Relaxed structures: PdGe2

A uniaxial stress strained PdGe2 along [001]. Positive strain is tensile. The atoms and the rest of the lattice relaxed, so that the only stress is the imposed one.

PdGe2 (Cmce), relaxed in r2SCAN:
{"group": "Cmce", "cell": {"a": 11.615, "b": 6.004, "c": 5.981}, "sites": [["Ge", "8e", 0.25, 0.2442, 0.75], ["Ge", "8f", 0, 0.1497, 0.6501], ["Pd", "8d", 0.1174, 0, 0]]}

PdGe2 (Cmce), +1.5% uniaxial strain along [001], relaxed in r2SCAN:
{"group": "Cmce", "cell": {"a": 11.559, "b": 5.975, "c": 6.071}, "sites": [["Ge", "8e", 0.25, 0.2441, 0.25], ["Ge", "8f", 0, 0.1486, 0.3489], ["Pd", "8d", 0.1177, 0, 0]]}

PdGe2 (Cmce), +1.5% uniaxial strain along [001], relaxed in PBEsol:
{"group": "Cmce", "cell": {"a": 11.487, "b": 5.94, "c": 6.042}, "sites": [["Ge", "8e", 0.25, 0.2476, 0.25], ["Ge", "8f", 0, 0.149, 0.3482], ["Pd", "8d", 0.1176, 0, 0]]}

PdGe2 (Cmce), +1.5% uniaxial strain along [001], relaxed in HSE06:
{"group": "Cmce", "cell": {"a": 11.534, "b": 5.967, "c": 6.063}, "sites": [["Ge", "8e", 0.25, 0.2464, 0.25], ["Ge", "8f", 0, 0.1489, 0.3481], ["Pd", "8d", 0.1176, 0, 0]]}

PdGe2 (Cmce), +3% uniaxial strain along [001], relaxed in r2SCAN:
{"group": "Cmce", "cell": {"a": 11.505, "b": 5.945, "c": 6.161}, "sites": [["Ge", "8e", 0.25, 0.2439, 0.25], ["Ge", "8f", 0, 0.1475, 0.3478], ["Pd", "8d", 0.1182, 0, 0]]}

PdGe2 (Cmce), +3% uniaxial strain along [001], relaxed in PBEsol:
{"group": "Cmce", "cell": {"a": 11.435, "b": 5.908, "c": 6.131}, "sites": [["Ge", "8e", 0.25, 0.2478, 0.25], ["Ge", "8f", 0, 0.1476, 0.3469], ["Pd", "8d", 0.118, 0, 0]]}

PdGe2 (Cmce), +3% uniaxial strain along [001], relaxed in HSE06:
{"group": "Cmce", "cell": {"a": 11.482, "b": 5.937, "c": 6.153}, "sites": [["Ge", "8e", 0.25, 0.2465, 0.25], ["Ge", "8f", 0, 0.1475, 0.3467], ["Pd", "8d", 0.1181, 0, 0]]}

PdGe2 (Cmce), +4.5% uniaxial strain along [001], relaxed in r2SCAN:
{"group": "Cmce", "cell": {"a": 11.454, "b": 5.916, "c": 6.251}, "sites": [["Ge", "8e", 0.25, 0.2436, 0.25], ["Ge", "8f", 0, 0.1465, 0.3466], ["Pd", "8d", 0.1187, 0, 0]]}

PdGe2 (Cmce), +4.5% uniaxial strain along [001], relaxed in PBEsol:
{"group": "Cmce", "cell": {"a": 11.388, "b": 5.877, "c": 6.22}, "sites": [["Ge", "8e", 0.25, 0.2476, 0.25], ["Ge", "8f", 0, 0.1463, 0.3454], ["Pd", "8d", 0.1185, 0, 0]]}

PdGe2 (Cmce), +4.5% uniaxial strain along [001], relaxed in HSE06:
{"group": "Cmce", "cell": {"a": 11.436, "b": 5.907, "c": 6.242}, "sites": [["Ge", "8e", 0.25, 0.2465, 0.25], ["Ge", "8f", 0, 0.1462, 0.3454], ["Pd", "8d", 0.1185, 0, 0]]}

PdGe2 (Cmce), +4.5% uniaxial strain along [001], other dimensions held, relaxed in r2SCAN:
{"group": "Cmce", "cell": {"a": 11.614, "b": 6.005, "c": 6.251}, "sites": [["Ge", "8e", 0.25, 0.2427, 0.25], ["Ge", "8f", 0, 0.1481, 0.3475], ["Pd", "8d", 0.1182, 0, 0]]}

PdGe2 (Cmce), +4.5% uniaxial strain along [001], other dimensions held, relaxed in PBEsol:
{"group": "Cmce", "cell": {"a": 11.538, "b": 5.972, "c": 6.22}, "sites": [["Ge", "8e", 0.25, 0.2469, 0.25], ["Ge", "8f", 0, 0.1482, 0.3463], ["Pd", "8d", 0.118, 0, 0]]}

PdGe2 (Cmce), +4.5% uniaxial strain along [001], other dimensions held, relaxed in HSE06:
{"group": "Cmce", "cell": {"a": 11.59, "b": 5.995, "c": 6.242}, "sites": [["Ge", "8e", 0.25, 0.2457, 0.25], ["Ge", "8f", 0, 0.1479, 0.3463], ["Pd", "8d", 0.1181, 0, 0]]}
